Relaxed structures: WGe2

In WGe2, one W atom in 9 was replaced by Ru, Pd or Pt. All runs used one cell of 27 atoms, in which the atoms and the lattice relaxed.

Ru substituting for W in WGe2 (I4/mmm), 1 in 9, relaxed in r2SCAN (VASP):
{"group": "I4/mmm", "cell": {"a": 9.954, "c": 8.196}, "sites": [["Ge", "4e", 0, 0, 0.3389], ["Ge", "16m", 0.1673, 0.1673, 0.1626], ["Ge", "16n", 0, 0.333, 0.3371], ["Ru", "2a", 0, 0, 0], ["W", "8h", 0.1658, 0.1658, 0.5], ["W", "8i", 0, 0.3315, 0]]}

Ru substituting for W in WGe2 (I4/mmm), 1 in 9, relaxed in PBEsol (GPAW):
{"group": "I4/mmm", "cell": {"a": 9.899, "c": 8.21}, "sites": [["Ge", "4e", 0, 0, 0.3387], ["Ge", "16m", 0.167, 0.167, 0.1629], ["Ge", "16n", 0, 0.3331, 0.3366], ["Ru", "2a", 0, 0, 0], ["W", "8h", 0.1659, 0.1659, 0.5], ["W", "8i", 0, 0.3322, 0]]}

Pd substituting for W in WGe2 (I4/mmm), 1 in 9, relaxed in r2SCAN (VASP):
{"group": "I4/mmm", "cell": {"a": 10.006, "c": 8.204}, "sites": [["Ge", "4e", 0, 0, 0.3421], ["Ge", "16m", 0.1689, 0.1689, 0.1605], ["Ge", "16n", 0, 0.3326, 0.3361], ["Pd", "2a", 0, 0, 0], ["W", "8h", 0.165, 0.165, 0.5], ["W", "8i", 0, 0.3364, 0]]}

Pd substituting for W in WGe2 (I4/mmm), 1 in 9, relaxed in PBEsol (GPAW):
{"group": "I4/mmm", "cell": {"a": 9.95, "c": 8.218}, "sites": [["Ge", "4e", 0, 0, 0.3415], ["Ge", "16m", 0.1685, 0.1685, 0.1611], ["Ge", "16n", 0, 0.3327, 0.3356], ["Pd", "2a", 0, 0, 0], ["W", "8h", 0.1652, 0.1652, 0.5], ["W", "8i", 0, 0.3368, 0]]}

Pt substituting for W in WGe2 (I4/mmm), 1 in 9, relaxed in r2SCAN (VASP):
{"group": "Fmm2", "cell": {"a": 8.199, "b": 14.146, "c": 14.184}, "sites": [["Ge", "8d", 0.1577, 0, 0.5006], ["Ge", "8d", 0.1581, 0, 0.8344], ["Ge", "8d", 0.1645, 0, 0.1736], ["Ge", "16e", 0.1605, 0.1685, 0.9991], ["Ge", "16e", 0.164, 0.1663, 0.6658], ["Ge", "16e", 0.1642, 0.1668, 0.3332], ["Pt", "4a", 0, 0, 0.0184], ["W", "4a", 0, 0, 0.335], ["W", "4a", 0, 0, 0.6649], ["W", "8c", 0, 0.1652, 0.4994], ["W", "8c", 0, 0.1684, 0.8305], ["W", "8c", 0, 0.1687, 0.168]]}

Pt substituting for W in WGe2 (I4/mmm), 1 in 9, relaxed in PBEsol (GPAW):
{"group": "Fmm2", "cell": {"a": 8.219, "b": 14.072, "c": 14.093}, "sites": [["Ge", "8d", 0.1581, 0, 0.5009], ["Ge", "8d", 0.1591, 0, 0.8347], ["Ge", "8d", 0.1646, 0, 0.1729], ["Ge", "16e", 0.1613, 0.1685, 0.9994], ["Ge", "16e", 0.1644, 0.1663, 0.666], ["Ge", "16e", 0.1646, 0.1666, 0.3333], ["Pt", "4a", 0, 0, 0.0149], ["W", "4a", 0, 0, 0.3351], ["W", "4a", 0, 0, 0.6656], ["W", "8c", 0, 0.1653, 0.4997], ["W", "8c", 0, 0.1684, 0.1679], ["W", "8c", 0, 0.1688, 0.8306]]}
